TiZrSnSe6 (R3)

TiZrSnSe6 was derived from HfZrSnSe6 (R3; itself made from HfSe2 by substitution) by replacing Hf by Ti.

Method
Our DFT code relaxed the cell in r2SCAN+rVV10, with our DFT code's soft PAW datasets, plane waves to 500 eV, Gaussian smearing of 0.1 eV. That geometry also served for the hybrid HSE06 (our DFT code) and the hybrid HISS+SOC (our DFT code). A copy was also relaxed with rVV10 (our DFT code).

Computing times, on virtual CPUs of a shared AMD EPYC server
Method | k-points | One run
r2SCAN+rVV10 (our DFT code) | 5×5×5 | 88 s on 1 CPU
rVV10 (our DFT code) | 5×5×5 | 52 s on 1 CPU
r2SCAN (our DFT code) | 5×5×5 | 62 s on 1 CPU
HISS+SOC (our DFT code) | 3×3×3 | 4.1 min on 4 CPUs
HSE06 (our DFT code) | 5×5×5 | 94 s on 6 CPUs
One run is the wall time to compute the 9-atom cell from scratch, at fixed geometry with those k-points, plus any analysis of its bands, orbitals and charges, which differs between methods.

HISS is a doubly range-separated hybrid on PBE, with exact exchange only at middle range.

Properties
Property | Method and value
Band gap (eV) | r2SCAN+rVV10 gives 0.15, HSE06 gives 0.54, rVV10 gives 0.00, HISS+SOC gives 0.66
Formation energy (eV/atom) | r2SCAN+rVV10 gives −1.044, rVV10 gives −0.838
Volume per atom (Å³) | r2SCAN+rVV10 gives 24.98, rVV10 gives 25.41
Bulk modulus (GPa) | rVV10 gives 36
Harmonic-mean electron mass (m_e) | HSE06 gives 0.559
Harmonic-mean hole mass (m_e) | HSE06 gives 0.49

BEEF-vdW in the program VASP disagrees on the volume per atom, giving 27.68 Å³.

Stability
At 0 K, r2SCAN+rVV10 finds no imaginary vibration at the zone centre.

Structure
The crystal is trigonal (R3). Its primitive cell in extended XYZ format, in Å:
9
Lattice="3.2385 1.8697 6.187 -3.2385 1.8697 6.187 0 -3.7395 6.187" pbc="T T T"
Se 2.209 0.081 7.74
Se -2.201 -0.093 10.821
Se -1.175 1.873 7.74
Se 1.02 1.953 10.821
Se -1.034 -1.954 7.74
Se 1.182 -1.86 10.821
Zr 0 0 12.377
Sn 0 0 6.178
Ti 0 0 0.006

Zr has 6 Se at 2.70 Å; Ti has 6 Se at 2.58 Å; Sn has 6 Se at 2.70 to 2.71 Å.